Relaxed structures: NbTi3O8

One point defect at a time was put into NbTi3O8: O vacancy (site 2 of 3); O vacancy (site 3 of 3); Ti vacancy (site 2 of 2). The perfect cell has 24 atoms. Its lattice was held, and the atoms relaxed.

NbTi3O8 (Cmmm), relaxed in r2SCAN (VASP):
{"group": "Cmmm", "cell": {"a": 6.569, "b": 6.619, "c": 5.972}, "sites": [["Nb", "2d", 0, 0, 0.5], ["O", "4g", 0.1959, 0.5, 0], ["O", "4h", 0.1947, 0.5, 0.5], ["O", "8n", 0, 0.1983, 0.2486], ["Ti", "2a", 0, 0, 0], ["Ti", "4l", 0, 0.5, 0.2447]]}

A neutral O vacancy (site 2 of 3) in NbTi3O8 (Cmmm), 24-atom cell, relaxed in r2SCAN (VASP):
23
Lattice="0 6.5694 0 -6.6191 0 0 3.3095 -3.2847 5.9722" pbc="T T T"
O -3.311 1.349 0.01
O -3.311 5.221 0.01
Ti -3.163 3.285 0.299
O -5.194 0 1.361
Ti -3.226 0 1.383
Ti 0.079 3.285 1.443
O -1.324 0 1.491
O -4.639 3.285 1.514
O -1.879 3.285 1.609
Nb 0.154 0 2.7
O -0.015 1.932 3.015
O -0.015 4.637 3.015
O -3.305 -1.263 3.056
O -3.305 1.263 3.056
Nb -3.306 3.285 3.099
Ti -0.012 3.285 4.444
Ti -3.712 0 4.497
O 1.043 0 4.511
O -1.916 3.285 4.533
O 1.905 3.285 4.524
Ti -3.314 3.285 5.841
O -3.281 -1.267 5.883
O -3.281 1.267 5.883

A neutral O vacancy (site 2 of 3) in NbTi3O8 (Cmmm), 24-atom cell, relaxed in PBEsol (VASP):
23
Lattice="0 6.5569 0 -6.6088 0 0 3.3044 -3.2785 5.9304" pbc="T T T"
O -3.304 1.349 0.002
O -3.304 5.208 0.002
Ti -3.147 3.278 0.307
O -5.176 0 1.334
Ti -3.216 0 1.358
Ti 0.08 3.278 1.414
O -1.325 0 1.501
O -4.628 3.278 1.507
O -1.876 3.278 1.62
Nb 0.17 0 2.68
O -3.307 -1.263 3.034
O -3.307 1.263 3.034
O -0.01 1.931 2.986
O -0.01 4.626 2.986
Nb -3.309 3.278 3.09
Ti -0.02 3.278 4.392
Ti -3.71 0 4.455
O 1.041 0 4.483
O -1.918 3.278 4.516
O 1.894 3.278 4.505
O -3.276 -1.266 5.842
O -3.276 1.266 5.842
Ti -3.319 3.278 5.815

A neutral O vacancy (site 3 of 3) in NbTi3O8 (Cmmm), 24-atom cell, relaxed in r2SCAN (VASP):
{"group": "Imm2", "cell": {"a": 6.619, "b": 11.944, "c": 6.569}, "sites": [["Nb", "2a", 0, 0, 0.9996], ["Nb", "2b", 0, 0.5, 0.062], ["O", "2a", 0, 0, 0.2959], ["O", "2a", 0, 0, 0.7004], ["O", "2b", 0, 0.5, 0.347], ["O", "4d", 0, 0.2406, 0.2886], ["O", "4d", 0, 0.2436, 0.6975], ["O", "8e", 0.1934, 0.3821, 0.9921], ["O", "8e", 0.2137, 0.1243, 0.0047], ["Ti", "4d", 0, 0.1184, 0.4969], ["Ti", "4d", 0, 0.2402, 0.9895], ["Ti", "4d", 0, 0.3484, 0.484]]}

A neutral O vacancy (site 3 of 3) in NbTi3O8 (Cmmm), 24-atom cell, relaxed in PBEsol (VASP):
{"group": "Imm2", "cell": {"a": 6.609, "b": 11.861, "c": 6.557}, "sites": [["Nb", "2a", 0, 0, 0.9989], ["Nb", "2b", 0, 0.5, 0.9366], ["O", "2a", 0, 0, 0.2989], ["O", "2a", 0, 0, 0.7028], ["O", "2b", 0, 0.5, 0.6503], ["O", "4d", 0, 0.2388, 0.7112], ["O", "4d", 0, 0.2445, 0.3032], ["O", "8e", 0.194, 0.382, 0.008], ["O", "8e", 0.2123, 0.1246, 0.9967], ["Ti", "4d", 0, 0.1182, 0.5012], ["Ti", "4d", 0, 0.2423, 0.0105], ["Ti", "4d", 0, 0.3482, 0.5182]]}

A neutral Ti vacancy (site 2 of 2) in NbTi3O8 (Cmmm), 24-atom cell, relaxed in r2SCAN (VASP):
{"group": "Immm", "cell": {"a": 6.569, "b": 6.619, "c": 11.944}, "sites": [["Nb", "4i", 0, 0, 0.2344], ["O", "4e", 0.1878, 0.5, 0.5], ["O", "4f", 0.1966, 0.5, 0], ["O", "8l", 0, 0.197, 0.3778], ["O", "8l", 0, 0.2147, 0.136], ["O", "8m", 0.1981, 0.5, 0.249], ["Ti", "2c", 0, 0, 0.5], ["Ti", "4j", 0, 0.5, 0.1234], ["Ti", "4j", 0, 0.5, 0.3848]]}

A neutral Ti vacancy (site 2 of 2) in NbTi3O8 (Cmmm), 24-atom cell, relaxed in PBEsol (VASP):
{"group": "Immm", "cell": {"a": 6.557, "b": 6.609, "c": 11.861}, "sites": [["Nb", "4i", 0, 0, 0.2356], ["O", "4e", 0.1881, 0.5, 0.5], ["O", "4f", 0.1971, 0.5, 0], ["O", "8l", 0, 0.1971, 0.3778], ["O", "8l", 0, 0.2152, 0.1362], ["O", "8m", 0.1984, 0.5, 0.2487], ["Ti", "2c", 0, 0, 0.5], ["Ti", "4j", 0, 0.5, 0.1234], ["Ti", "4j", 0, 0.5, 0.3851]]}
